Relaxed structures: Cr3Ni

In Cr3Ni, one Ni atom in 8 was replaced by Zn, Pt or Au. All runs used one cell of 32 atoms, in which the atoms and the lattice relaxed.

Cr3Ni (Pm-3n), relaxed in r2SCAN:
{"group": "Pm-3n", "cell": {"a": 4.459}, "sites": [["Cr", "6d", 0, 0.25, 0.5], ["Ni", "2a", 0, 0, 0]]}

Cr3Ni (Pm-3n), relaxed in r2SCAN+rVV10:
{"group": "Pm-3n", "cell": {"a": 4.448}, "sites": [["Cr", "6d", 0, 0.25, 0.5], ["Ni", "2a", 0, 0, 0]]}

Cr3Ni (Pm-3n), relaxed in HSE06:
{"group": "Pm-3n", "cell": {"a": 4.428}, "sites": [["Cr", "6d", 0, 0.25, 0.5], ["Ni", "2a", 0, 0, 0]]}

Zn substituting for Ni in Cr3Ni (Pm-3n), 1 in 8, relaxed in r2SCAN:
{"group": "Im-3", "cell": {"a": 8.939}, "sites": [["Cr", "24g", 0, 0.1281, 0.2521], ["Cr", "24g", 0, 0.3735, 0.25], ["Ni", "6b", 0, 0, 0.5], ["Ni", "8c", 0.25, 0.25, 0.25], ["Zn", "2a", 0, 0, 0]]}

Zn substituting for Ni in Cr3Ni (Pm-3n), 1 in 8, relaxed in PBEsol:
{"group": "Im-3", "cell": {"a": 8.904}, "sites": [["Cr", "24g", 0, 0.1268, 0.2524], ["Cr", "24g", 0, 0.3745, 0.2503], ["Ni", "6b", 0, 0, 0.5], ["Ni", "8c", 0.25, 0.25, 0.25], ["Zn", "2a", 0, 0, 0]]}

Zn substituting for Ni in Cr3Ni (Pm-3n), 1 in 8, relaxed in r2SCAN+rVV10:
{"group": "Im-3", "cell": {"a": 8.916}, "sites": [["Cr", "24g", 0, 0.1278, 0.2521], ["Cr", "24g", 0, 0.3738, 0.2501], ["Ni", "6b", 0, 0, 0.5], ["Ni", "8c", 0.25, 0.25, 0.25], ["Zn", "2a", 0, 0, 0]]}

Zn substituting for Ni in Cr3Ni (Pm-3n), 1 in 8, relaxed in HSE06 (doubtful: the cells may differ in a second way, such as a distortion that only some of them made, so their differences needn't come from the stated change):
{"group": "Im-3", "cell": {"a": 8.896}, "sites": [["Cr", "24g", 0, 0.1347, 0.2526], ["Cr", "24g", 0, 0.3686, 0.2492], ["Ni", "6b", 0, 0, 0.5], ["Ni", "8c", 0.25, 0.25, 0.25], ["Zn", "2a", 0, 0, 0]]}

Pt substituting for Ni in Cr3Ni (Pm-3n), 1 in 8, relaxed in r2SCAN:
{"group": "Im-3", "cell": {"a": 8.966}, "sites": [["Cr", "24g", 0, 0.1289, 0.2571], ["Cr", "24g", 0, 0.3737, 0.2492], ["Ni", "6b", 0, 0, 0.5], ["Ni", "8c", 0.25, 0.25, 0.25], ["Pt", "2a", 0, 0, 0]]}

Pt substituting for Ni in Cr3Ni (Pm-3n), 1 in 8, relaxed in PBEsol:
{"group": "Im-3", "cell": {"a": 8.932}, "sites": [["Cr", "24g", 0, 0.1281, 0.2568], ["Cr", "24g", 0, 0.3744, 0.2494], ["Ni", "6b", 0, 0, 0.5], ["Ni", "8c", 0.25, 0.25, 0.25], ["Pt", "2a", 0, 0, 0]]}

Pt substituting for Ni in Cr3Ni (Pm-3n), 1 in 8, relaxed in r2SCAN+rVV10:
{"group": "Im-3", "cell": {"a": 8.944}, "sites": [["Cr", "24g", 0, 0.1287, 0.257], ["Cr", "24g", 0, 0.3739, 0.2492], ["Ni", "6b", 0, 0, 0.5], ["Ni", "8c", 0.25, 0.25, 0.25], ["Pt", "2a", 0, 0, 0]]}

Pt substituting for Ni in Cr3Ni (Pm-3n), 1 in 8, relaxed in HSE06 (doubtful: the cells may differ in a second way, such as a distortion that only some of them made, so their differences needn't come from the stated change):
{"group": "Im-3", "cell": {"a": 8.92}, "sites": [["Cr", "24g", 0, 0.1352, 0.2579], ["Cr", "24g", 0, 0.3676, 0.2487], ["Ni", "6b", 0, 0, 0.5], ["Ni", "8c", 0.25, 0.25, 0.25], ["Pt", "2a", 0, 0, 0]]}

Au substituting for Ni in Cr3Ni (Pm-3n), 1 in 8, relaxed in r2SCAN:
{"group": "Im-3", "cell": {"a": 8.982}, "sites": [["Au", "2a", 0, 0, 0], ["Cr", "24g", 0, 0.1312, 0.2593], ["Cr", "24g", 0, 0.3726, 0.2495], ["Ni", "6b", 0, 0, 0.5], ["Ni", "8c", 0.25, 0.25, 0.25]]}

Au substituting for Ni in Cr3Ni (Pm-3n), 1 in 8, relaxed in PBEsol:
{"group": "Im-3", "cell": {"a": 8.946}, "sites": [["Au", "2a", 0, 0, 0], ["Cr", "24g", 0, 0.1298, 0.2589], ["Cr", "24g", 0, 0.3736, 0.2497], ["Ni", "6b", 0, 0, 0.5], ["Ni", "8c", 0.25, 0.25, 0.25]]}

Au substituting for Ni in Cr3Ni (Pm-3n), 1 in 8, relaxed in r2SCAN+rVV10:
{"group": "Im-3", "cell": {"a": 8.959}, "sites": [["Au", "2a", 0, 0, 0], ["Cr", "24g", 0, 0.1308, 0.2591], ["Cr", "24g", 0, 0.3729, 0.2495], ["Ni", "6b", 0, 0, 0.5], ["Ni", "8c", 0.25, 0.25, 0.25]]}

Au substituting for Ni in Cr3Ni (Pm-3n), 1 in 8, relaxed in HSE06 (doubtful: the cells may differ in a second way, such as a distortion that only some of them made, so their differences needn't come from the stated change):
{"group": "Im-3", "cell": {"a": 8.945}, "sites": [["Au", "2a", 0, 0, 0], ["Cr", "24g", 0, 0.1379, 0.2598], ["Cr", "24g", 0, 0.3671, 0.2493], ["Ni", "6b", 0, 0, 0.5], ["Ni", "8c", 0.25, 0.25, 0.25]]}
